Tetragonal Ta4WRu3 from first principles

The starting structure is a calculated one from the Alexandria database (agm006058362).

Method
We optimised the atoms and lattice with plane-wave r2SCAN in our DFT code, keeping the symmetry. For comparison we relaxed it with the hybrid HSE06 (our DFT code), PBEsol (our DFT code) and the machine-learned potential PET-OMAD-S.

Computing times, on virtual CPUs of a shared AMD EPYC server
Method | k-points | One run
r2SCAN (our DFT code) | 9×9×9 | 62 s on 1 CPU
PBEsol (our DFT code) | 9×9×9 | 38 s on 1 CPU
MS-B86bl (VASP) | 9×9×9 | not given
r2SCAN+SOC (our DFT code) | 9×9×9 | 86 s on 2 CPUs
HSE06 (our DFT code) | 7×7×7 | 29 s on 8 CPUs
PET-OMAD-S | n/a | under 1 s on 1 CPU
One run is the wall time to compute the 8-atom cell from scratch, at fixed geometry with those k-points, plus any analysis of its bands, orbitals and charges, which differs between methods.

HSE06 tends to make a metal's bands too wide and its moments too large, so a GGA is often nearer to measurement. The density of states is a broadened average over interpolated bands, and can be 20% or more from the value at the Fermi level itself.

Structure
The crystal is tetragonal (I4/mmm). Its primitive cell in extended XYZ format, in Å:
8
Lattice="0 -4.4914 0 -4.4914 0 0 2.2457 -2.2457 -6.3282" pbc="T T T"
Ru -2.246 -2.246 0
Ru -2.246 -2.246 -3.107
Ru 0 -4.491 -3.221
Ta -2.246 -4.491 -4.755
Ta 0 -2.246 -1.573
Ta 0 -2.246 -4.755
Ta -2.246 -4.491 -1.573
W 0 0 0

Stability
At 0 K, PBEsol finds no imaginary vibration at the zone centre.

Properties
Formation energy (eV/atom): r2SCAN gives −0.349, HSE06 gives −0.453, PBEsol gives −0.289, PET-OMAD-S gives −0.307
Volume per atom (Å³): r2SCAN gives 15.96, HSE06 gives 15.86, PBEsol gives 15.71, PET-OMAD-S gives 15.74
Bulk modulus (GPa): r2SCAN gives 267, PBEsol gives 272, PET-OMAD-S gives 251
Density of states at E_F (states/eV per atom): r2SCAN gives 0.74, HSE06 gives 0.49, PBEsol gives 0.80
Shear modulus (GPa): r2SCAN gives 100, PBEsol gives 96, PET-OMAD-S gives 88
Debye temperature from elasticity (K): r2SCAN gives 335, PBEsol gives 326, PET-OMAD-S gives 313
Highest phonon at Γ (cm⁻¹): PBEsol gives 211, PET-OMAD-S gives 215

It has no band gap in r2SCAN, and the states at the Fermi level are mainly Ta d and Ru d. It has none in HSE06 either.